Relaxed structures: Na2SrSnI6

In Na2SrSnI6, one Na atom in 6 (site 2 of 2) was replaced by Li, Cs or Hg. All runs used one cell of 30 atoms, in which the atoms and the lattice relaxed.

Na2SrSnI6 (R3), relaxed in r2SCAN:
{"group": "R3", "cell": {"a": 8.075, "c": 22.062}, "sites": [["I", "9b", 0.0003, 0.3158, 0.0937], ["I", "9b", 0.0099, 0.6974, 0.5956], ["Na", "3a", 0, 0, 0.0011], ["Na", "3a", 0, 0, 0.4982], ["Sn", "3a", 0, 0, 0.6872], ["Sr", "3a", 0, 0, 0.19]]}

Na2SrSnI6 (R3), relaxed in PBEsol:
{"group": "R3", "cell": {"a": 8.011, "c": 21.65}, "sites": [["I", "9b", 0.0022, 0.3145, 0.9061], ["I", "9b", 0.0325, 0.676, 0.0712], ["Na", "3a", 0, 0, 0.503], ["Na", "3a", 0, 0, 0.9995], ["Sn", "3a", 0, 0, 0.3123], ["Sr", "3a", 0, 0, 0.8091]]}

Na2SrSnI6 (R3), relaxed in r2SCAN+D3(BJ):
{"group": "R3", "cell": {"a": 7.987, "c": 21.9}, "sites": [["I", "9b", 0.0172, 0.3468, 0.5733], ["I", "9b", 0.0301, 0.6804, 0.0715], ["Na", "3a", 0, 0, 0.5003], ["Na", "3a", 0, 0, 0.9977], ["Sn", "3a", 0, 0, 0.3129], ["Sr", "3a", 0, 0, 0.8102]]}

Li substituting for Na (site 2 of 2) in Na2SrSnI6 (R3), 1 in 6, relaxed in r2SCAN:
30
Lattice="-4.0162 6.9562 0 4.0162 6.9562 0 0 0 -21.9747" pbc="T T T"
I 1.182 2.452 -20.412
I -2.484 4.707 -20.412
I 1.302 6.754 -20.412
Sr 0 9.275 -18.776
Na 0 4.637 -18.275
I -1.245 7.057 -16.655
I 2.544 9.306 -16.655
I -1.299 11.462 -16.655
Sn 0 0 -15.031
Na 0 9.275 -14.624
I 1.591 7.079 -12.982
I -2.697 8.995 -12.982
I 1.106 11.751 -12.982
Sr 0 4.637 -11.5
Li 0 0 -10.909
I -1.178 2.329 -9.42
I 2.588 4.771 -9.42
I -1.41 6.812 -9.42
Sn 0 9.275 -7.861
Na 0 4.637 -7.416
I 1.158 7.106 -5.825
I -2.457 9.357 -5.825
I 1.3 11.362 -5.825
Sr 0 0 -4.229
Na 0 9.275 -3.663
I -1.266 2.201 -2.097
I 2.743 4.759 -2.097
I -1.477 6.952 -2.097
Sn 0 4.637 -0.451
Na 0 0 -0.054

Li substituting for Na (site 2 of 2) in Na2SrSnI6 (R3), 1 in 6, relaxed in PBEsol:
30
Lattice="-3.9746 6.8841 0 3.9746 6.8841 0 0 0 -21.5752" pbc="T T T"
I 1.168 2.436 -20.034
I -2.449 4.655 -20.034
I 1.281 6.677 -20.034
Sr 0 9.179 -18.44
Na 0 4.589 -17.93
I -1.23 6.998 -16.337
I 2.503 9.203 -16.337
I -1.273 11.335 -16.337
Sn 0 0 -14.763
Na 0 9.179 -14.324
I 1.6 7.014 -12.707
I -2.675 8.875 -12.707
I 1.075 11.647 -12.707
Sr 0 4.589 -11.29
Li 0 0 -10.763
I -1.152 2.295 -9.255
I 2.563 4.739 -9.255
I -1.411 6.734 -9.255
Sn 0 9.179 -7.759
Na 0 4.589 -7.283
I 1.139 7.048 -5.729
I -2.415 9.258 -5.729
I 1.276 11.23 -5.729
Sr 0 0 -4.188
Na 0 9.179 -3.589
I -1.229 2.174 -2.071
I 2.706 4.732 -2.071
I -1.477 6.862 -2.071
Sn 0 4.589 -0.458
Na 0 0 -0.05

Li substituting for Na (site 2 of 2) in Na2SrSnI6 (R3), 1 in 6, relaxed in r2SCAN+D3(BJ):
30
Lattice="-3.9733 6.882 0 3.9733 6.882 0 0 0 -21.7914" pbc="T T T"
I 1.158 2.395 -20.23
I -2.478 4.682 -20.23
I 1.32 6.687 -20.23
Sr 0 9.176 -18.612
Na 0 4.588 -18.157
I -1.216 6.952 -16.502
I 2.534 9.235 -16.502
I -1.318 11.341 -16.502
Sn 0 0 -14.908
Na 0 9.176 -14.518
I 1.563 7.033 -12.856
I -2.637 8.894 -12.856
I 1.074 11.601 -12.856
Sr 0 4.588 -11.408
Li 0 0 -10.856
I -1.155 2.282 -9.337
I 2.574 4.741 -9.337
I -1.419 6.741 -9.337
Sn 0 9.176 -7.804
Na 0 4.588 -7.381
I 1.133 7.002 -5.769
I -2.449 9.282 -5.769
I 1.316 11.244 -5.769
Sr 0 0 -4.194
Na 0 9.176 -3.666
I -1.443 6.901 -2.072
I 2.692 9.064 -2.072
I -1.249 11.564 -2.072
Sn 0 4.588 -0.447
Na 0 0 -0.078

Li substituting for Na (site 2 of 2) in Na2SrSnI6 (R3), 1 in 6, relaxed in HSE06:
30
Lattice="-4.038 6.9941 0 4.038 6.9941 0 0 0 -21.9299" pbc="T T T"
I 1.193 2.497 -20.378
I -2.472 4.712 -20.378
I 1.279 6.779 -20.378
Sr 0 9.325 -18.747
Na 0 4.663 -18.195
I -1.253 7.123 -16.62
I 2.534 9.341 -16.62
I -1.28 11.512 -16.62
Sn 0 0 -15
Na 0 9.325 -14.561
I 1.628 7.099 -12.95
I -2.742 9.029 -12.95
I 1.114 11.849 -12.95
Sr 0 4.663 -11.478
Li 0 0 -10.875
I -1.177 2.351 -9.41
I 2.59 4.799 -9.41
I -1.413 6.838 -9.41
Sn 0 9.325 -7.861
Na 0 4.663 -7.381
I 1.165 7.177 -5.828
I -2.443 9.39 -5.828
I 1.278 11.409 -5.828
Sr 0 0 -4.243
Na 0 9.325 -3.617
I -1.244 2.202 -2.104
I 2.753 4.816 -2.104
I -1.509 6.971 -2.104
Sn 0 4.663 -0.459
Na 0 0 -0.032

Cs substituting for Na (site 2 of 2) in Na2SrSnI6 (R3), 1 in 6, relaxed in r2SCAN:
30
Lattice="-4.1172 7.1312 0 4.1172 7.1312 0 0 0 -22.0605" pbc="T T T"
Na 0 0 -21.982
I 1.199 2.567 -20.503
I -2.493 4.809 -20.503
I 1.294 6.886 -20.503
Sr 0 9.508 -18.975
Na 0 4.754 -18.31
I -1.295 7.292 -16.87
I 2.567 9.495 -16.87
I -1.272 11.738 -16.87
Sn 0 0 -15.278
Na 0 9.508 -14.826
I 1.622 7.193 -13.314
I -2.816 9.261 -13.314
I 1.194 12.071 -13.314
Sr 0 4.754 -11.894
Cs 0 0 -10.189
I -1.783 3.187 -9.545
I 2.249 3.994 -9.545
I -0.466 7.082 -9.545
Sn 0 9.508 -7.679
Na 0 4.754 -7.299
I 1.316 7.27 -5.719
I -2.596 9.488 -5.719
I 1.281 11.767 -5.719
Sr 0 0 -4.024
Na 0 9.508 -3.566
I -1.519 7.159 -1.983
I 2.794 9.367 -1.983
I -1.275 11.999 -1.983
Sn 0 4.754 -0.429

Cs substituting for Na (site 2 of 2) in Na2SrSnI6 (R3), 1 in 6, relaxed in PBEsol:
30
Lattice="-4.0766 7.0608 0 4.0766 7.0608 0 0 0 -21.6502" pbc="T T T"
Na 0 0 -21.549
I 1.178 2.558 -20.113
I -2.45 4.762 -20.113
I 1.272 6.802 -20.113
Sr 0 9.414 -18.654
Na 0 4.707 -17.939
I -1.292 7.247 -16.57
I 2.523 9.379 -16.57
I -1.231 11.617 -16.57
Sn 0 0 -15.024
Na 0 9.414 -14.532
I 1.621 7.111 -13.068
I -2.805 9.163 -13.068
I 1.185 11.97 -13.068
Sr 0 4.707 -11.679
Cs 0 0 -10.055
I -1.758 3.145 -9.383
I 2.232 3.966 -9.383
I -0.474 7.011 -9.383
Sn 0 9.414 -7.519
Na 0 4.707 -7.173
I 1.277 7.211 -5.588
I -2.547 9.41 -5.588
I 1.269 11.622 -5.588
Sr 0 0 -3.962
Na 0 9.414 -3.465
I -1.523 7.08 -1.936
I 2.783 9.262 -1.936
I -1.26 11.901 -1.936
Sn 0 4.707 -0.437

Cs substituting for Na (site 2 of 2) in Na2SrSnI6 (R3), 1 in 6, relaxed in r2SCAN+D3(BJ):
30
Lattice="-4.08 7.0667 0 4.08 7.0667 0 0 0 -21.7987" pbc="T T T"
Na 0 0 -21.735
I 1.173 2.517 -20.249
I -2.487 4.792 -20.249
I 1.314 6.824 -20.249
Sr 0 9.422 -18.745
Na 0 4.711 -18.116
I -1.254 7.195 -16.65
I 2.556 9.45 -16.65
I -1.302 11.622 -16.65
Sn 0 0 -15.096
Na 0 9.422 -14.651
I 1.623 7.184 -13.119
I -2.75 9.135 -13.119
I 1.127 11.947 -13.119
Sr 0 4.711 -11.819
Cs 0 0 -9.965
I -1.78 3.171 -9.465
I 2.223 3.94 -9.465
I -0.444 7.022 -9.465
Sn 0 9.422 -7.602
Na 0 4.711 -7.245
I 1.301 7.169 -5.659
I -2.602 9.423 -5.659
I 1.301 11.675 -5.659
Sr 0 0 -3.971
Na 0 9.422 -3.571
I -1.485 7.125 -1.955
I 2.732 9.285 -1.955
I -1.247 11.857 -1.955
Sn 0 4.711 -0.431

Cs substituting for Na (site 2 of 2) in Na2SrSnI6 (R3), 1 in 6, relaxed in HSE06:
30
Lattice="-4.1359 7.1636 0 4.1359 7.1636 0 0 0 -22.1018" pbc="T T T"
Na 0 0 -22.004
I 1.211 2.609 -20.548
I -2.482 4.81 -20.548
I 1.271 6.908 -20.548
Sr 0 9.551 -19.025
Na 0 4.776 -18.309
I -1.315 7.355 -16.915
I 2.56 9.511 -16.915
I -1.245 11.789 -16.915
Sn 0 0 -15.32
Na 0 9.551 -14.841
I 1.63 7.182 -13.368
I -2.867 9.324 -13.368
I 1.237 12.148 -13.368
Sr 0 4.776 -11.886
Cs 0 0 -10.275
I -1.768 3.18 -9.543
I 2.266 4.042 -9.543
I -0.497 7.105 -9.543
Sn 0 9.551 -7.686
Na 0 4.776 -7.29
I 1.319 7.336 -5.725
I -2.578 9.517 -5.725
I 1.26 11.801 -5.725
Sr 0 0 -4.043
Na 0 9.551 -3.52
I -1.55 7.171 -1.987
I 2.837 9.399 -1.987
I -1.286 12.084 -1.987
Sn 0 4.776 -0.432

Hg substituting for Na (site 2 of 2) in Na2SrSnI6 (R3), 1 in 6, spin-polarized, relaxed in r2SCAN:
30
Lattice="-4.0408 6.999 0 4.0408 6.999 0 0 0 -22.1598" pbc="T T T"
I 1.181 2.484 -20.589
I -2.48 4.734 -20.589
I 1.299 6.78 -20.589
Sr 0 9.332 -18.996
Na 0 4.666 -18.415
I -1.302 7.131 -16.885
I 2.557 9.305 -16.885
I -1.255 11.56 -16.885
Sn 0 0 -15.216
Na 0 9.332 -14.863
I 1.508 7.05 -13.271
I -2.73 9.166 -13.271
I 1.222 11.779 -13.271
Sr 0 4.666 -11.62
Hg 0 0 -10.978
I -1.33 2.502 -9.453
I 2.539 4.596 -9.453
I -1.209 6.899 -9.453
Sn 0 9.332 -7.784
Na 0 4.666 -7.377
I 1.192 7.14 -5.784
I -2.495 9.395 -5.784
I 1.302 11.461 -5.784
Sr 0 0 -4.168
Na 0 9.332 -3.627
I -1.489 7.006 -2.058
I 2.759 9.206 -2.058
I -1.27 11.784 -2.058
Sn 0 4.666 -0.437
Na 0 0 -0.013

Hg substituting for Na (site 2 of 2) in Na2SrSnI6 (R3), 1 in 6, spin-polarized, relaxed in PBEsol:
30
Lattice="-4.0019 6.9315 0 4.0019 6.9315 0 0 0 -21.728" pbc="T T T"
I 1.161 2.471 -20.176
I -2.442 4.69 -20.176
I 1.281 6.701 -20.176
Sr 0 9.242 -18.643
Na 0 4.621 -18.027
I -1.295 7.085 -16.551
I 2.516 9.199 -16.551
I -1.221 11.442 -16.551
Sn 0 0 -14.918
Na 0 9.242 -14.551
I 1.515 6.989 -12.982
I -2.709 9.056 -12.982
I 1.194 11.681 -12.982
Sr 0 4.621 -11.394
Hg 0 0 -10.778
I -1.305 2.458 -9.282
I 2.525 4.572 -9.282
I -1.22 6.833 -9.282
Sn 0 9.242 -7.674
Na 0 4.621 -7.237
I 1.172 7.089 -5.678
I -2.451 9.303 -5.678
I 1.278 11.334 -5.678
Sr 0 0 -4.12
Na 0 9.242 -3.545
I -1.247 2.18 -2.027
I 2.738 4.762 -2.027
I -1.491 6.922 -2.027
Sn 0 4.621 -0.443
Na 0 0 -0.004

Hg substituting for Na (site 2 of 2) in Na2SrSnI6 (R3), 1 in 6, spin-polarized, relaxed in r2SCAN+D3(BJ):
30
Lattice="-3.9958 6.9209 0 3.9958 6.9209 0 0 0 -22.0182" pbc="T T T"
I 1.153 2.426 -20.446
I -2.472 4.71 -20.446
I 1.319 6.706 -20.446
Sr 0 9.228 -18.876
Na 0 4.614 -18.33
I -1.281 7.025 -16.775
I 2.548 9.219 -16.775
I -1.267 11.439 -16.775
Sn 0 0 -15.118
Na 0 9.228 -14.801
I 1.461 6.991 -13.185
I -2.667 9.081 -13.185
I 1.207 11.611 -13.185
Sr 0 4.614 -11.527
Hg 0 0 -10.968
I -1.309 2.446 -9.38
I 2.532 4.565 -9.38
I -1.223 6.832 -9.38
Sn 0 9.228 -7.724
Na 0 4.614 -7.353
I 1.167 7.026 -5.73
I -2.491 9.319 -5.73
I 1.324 11.339 -5.73
Sr 0 0 -4.133
Na 0 9.228 -3.638
I -1.453 6.954 -2.033
I 2.695 9.106 -2.033
I -1.243 11.623 -2.033
Sn 0 4.614 -0.435
Na 0 0 -0.035

Hg substituting for Na (site 2 of 2) in Na2SrSnI6 (R3), 1 in 6, spin-polarized, relaxed in HSE06:
30
Lattice="-4.0697 7.049 0 4.0697 7.049 0 0 0 -22.0978" pbc="T T T"
Na 0 0 -22.086
I 1.196 2.536 -20.546
I -2.471 4.745 -20.546
I 1.275 6.816 -20.546
Sr 0 9.399 -18.953
Na 0 4.699 -18.313
I -1.308 7.21 -16.844
I 2.549 9.36 -16.844
I -1.241 11.625 -16.844
Sn 0 0 -15.178
Na 0 9.399 -14.789
I 1.558 7.09 -13.232
I -2.779 9.203 -13.232
I 1.22 11.903 -13.232
Sr 0 4.699 -11.629
Hg 0 0 -10.835
I -1.332 2.552 -9.441
I 2.525 4.62 -9.441
I -1.194 6.926 -9.441
Sn 0 9.399 -7.776
Na 0 4.699 -7.331
I 1.205 7.228 -5.786
I -2.482 9.44 -5.786
I 1.277 11.528 -5.786
Sr 0 0 -4.177
Na 0 9.399 -3.566
I -1.261 2.21 -2.067
I 2.787 4.852 -2.067
I -1.526 7.036 -2.067
Sn 0 4.699 -0.442
